Computed properties of Ga3Al3B2P8 (R3m)

The starting structure is that of GaP (F-43m), with 3/8 of the Ga replaced by Al and 1/4 of the Ga replaced by B in one ordered arrangement.

We optimised the atoms and lattice with plane-wave r2SCAN in our DFT code, keeping the symmetry. We then ran the hybrid HSE06 (our DFT code) on the result.

Computing times, on virtual CPUs of a shared AMD EPYC server
Method | k-points | One run
r2SCAN (our DFT code) | 8×8×8 | 2.8 min on 2 CPUs
HLE17 (VASP) | 8×8×8 | not given
HSE06 (our DFT code) | 4×4×4 | 2 min on 2 CPUs
HISS+SOC (our DFT code) | 5×5×5 | 3 min on 16 CPUs
One run is the wall time to compute the 16-atom cell from scratch, at fixed geometry with those k-points, plus any analysis of its bands, orbitals and charges, which differs between methods. Semilocal runs correct the energies, forces and stresses of HSE06 (our DFT code) for a coarse k-mesh, and a single run's time leaves them out.

The formation energy's elemental references include orthorhombic P. For the thermal conductivity, force constants were fitted to randomly displaced supercells, with k-meshes of their own, for the phonons' Boltzmann equation with three-phonon, four-phonon and isotope scattering. The crystal is perfect, ordered and at its 0 K volume, and conduction and scattering by electrons are left out. With r2SCAN or PBEsol, half of about 90 measured crystals came within a fifth and nine in ten within a factor of 2, not counting the softest and most anharmonic, for which no value is given. A random alloy can conduct several times less than an ordered one, and tens of times less if its masses differ widely. A learned potential lacks long-range dipole forces, and is typically 10 to 25% from DFT. The HSE06 k-mesh is coarse, which can put its gap about 0.1 eV off.

The crystal is trigonal, R3m (No. 160, hexagonal axes), with a = 3.711 Å, c = 73.408 Å. Its sites are B 3a (0, 0, 0.9959), 3a (0, 0, 0.6276); Al 3a (0, 0, 0.2553), 3a (0, 0, 0.8779), 3a (0, 0, 0.3698); P 3a (0, 0, 0.9693), 3a (0, 0, 0.6007), 3a (0, 0, 0.2232), 3a (0, 0, 0.8458), 3a (0, 0, 0.4688), 3a (0, 0, 0.0919), 3a (0, 0, 0.7149), 3a (0, 0, 0.3374); Ga 3a (0, 0, 0.5007), 3a (0, 0, 0.1238), 3a (0, 0, 0.7469).

Band gap (eV): r2SCAN gives 0.96, HSE06 gives 1.55
Formation energy (eV/atom): r2SCAN gives −0.408
Volume per atom (Å³): r2SCAN gives 18.24
Mean lattice thermal conductivity at 300 K (W/(m K)): r2SCAN gives 20.2

In r2SCAN the gap is direct; the valence edge is mainly P p; the conduction edge is mainly B s and P s.

At 0 K, r2SCAN finds no imaginary vibration at the zone centre.